Computed properties of VRhGe (F-43m)

This crystal was modelled from VCoGe (F-43m) by replacing Co by Rh.

The geometry is from r2SCAN (our DFT code, 500 eV cutoff) under symmetry constraints. Single-point runs followed with the hybrid HSE06 (VASP). Values from PBEsol (our DFT code) follow a separate relaxation.

Computing times, on virtual CPUs of a shared AMD EPYC server
Method | k-points | One run
r2SCAN (our DFT code) | 10×10×10 | 19 s on 1 CPU
PBEsol (our DFT code) | 10×10×10 | 12 s on 1 CPU
LAK (VASP) | 10×10×10 | not given
mTASK (VASP) | 10×10×10 | not given
PBE0-1/3 (our DFT code) | 6×6×6 | 48 s on 1 CPU
HSE06 (VASP) | 6×6×6 | not given
RPA@r2SCAN (VASP) | n/a | not given
PBEsol+DMFT (w2dynamics) | 18×18×18 | not given
One run is the wall time to compute the 3-atom cell from scratch, at fixed geometry with those k-points, plus any analysis of its bands, orbitals and charges, which differs between methods. The RPA's time for a cell covers about twenty starts of its program, on the primitive cell and several k-meshes, which count as one run. DMFT's k-points and times are for primitive cells, which can have fewer atoms, and one run covers its bands and all the iterations of its loop.

For the thermal conductivity, force constants were fitted to randomly displaced supercells, with k-meshes of their own, for the phonons' Boltzmann equation with three-phonon, four-phonon and isotope scattering. The crystal is perfect, ordered and at its 0 K volume, and conduction and scattering by electrons are left out. With r2SCAN or PBEsol, half of about 90 measured crystals came within a fifth and nine in ten within a factor of 2, not counting the softest and most anharmonic, for which no value is given. A learned potential lacks long-range dipole forces, and is typically 10 to 25% from DFT.

data_VRhGe
_symmetry_space_group_name_H-M 'F-43m'
_symmetry_Int_Tables_number 216
_cell_length_a 5.756
_cell_length_b 5.756
_cell_length_c 5.756
_cell_angle_alpha 90
_cell_angle_beta 90
_cell_angle_gamma 90
loop_
_atom_site_label
_atom_site_fract_x
_atom_site_fract_y
_atom_site_fract_z
V1 0 0 0
Rh1 0.25 0.25 0.25
Ge1 0 0 0.5

Property | r2SCAN | HSE06 | PBEsol
Band gap (eV) | 0.63 | 1.36 | 0.33
Formation energy (eV/atom) | −0.487 | n/a | −0.426
Volume per atom (Å³) | 15.89 | n/a | 15.66
Mean lattice thermal conductivity at 300 K (W/(m K)) | 29.3 | n/a | n/a

In r2SCAN the gap is indirect; the valence edge is mainly Ge p and Rh d; the conduction edge is mainly V d. PBE0-1/3 typically makes a semiconductor's gap 1.1 eV too wide. The hybrid PBE0-1/3 in our DFT code disagrees on the band gap, giving 2.67 eV. Dynamical mean-field theory (PBEsol+DMFT in w2dynamics; U = 4.5 eV and J = 0.67 eV on Rh d; U = 4.9 eV and J = 0.64 eV on V d) describes the paramagnet at 600 K. Such results depend on U and J, and a gap is typically 0.6 eV off. The paramagnet is an insulator, whose states are 70% V and Rh d just below the gap and 93% just above. It has a gap of about 0.3 eV and no large unscreened d moment.

At 0 K, r2SCAN finds no imaginary vibration at the zone centre. The RPA's numerical error is about 5 meV per atom in a crystal with a clear gap and 15 in one without, or at times three times that, so it doesn't resolve smaller differences. In RPA@r2SCAN (VASP), at the r2SCAN geometry, this crystal's formation energy from the elements is −0.429 eV/atom.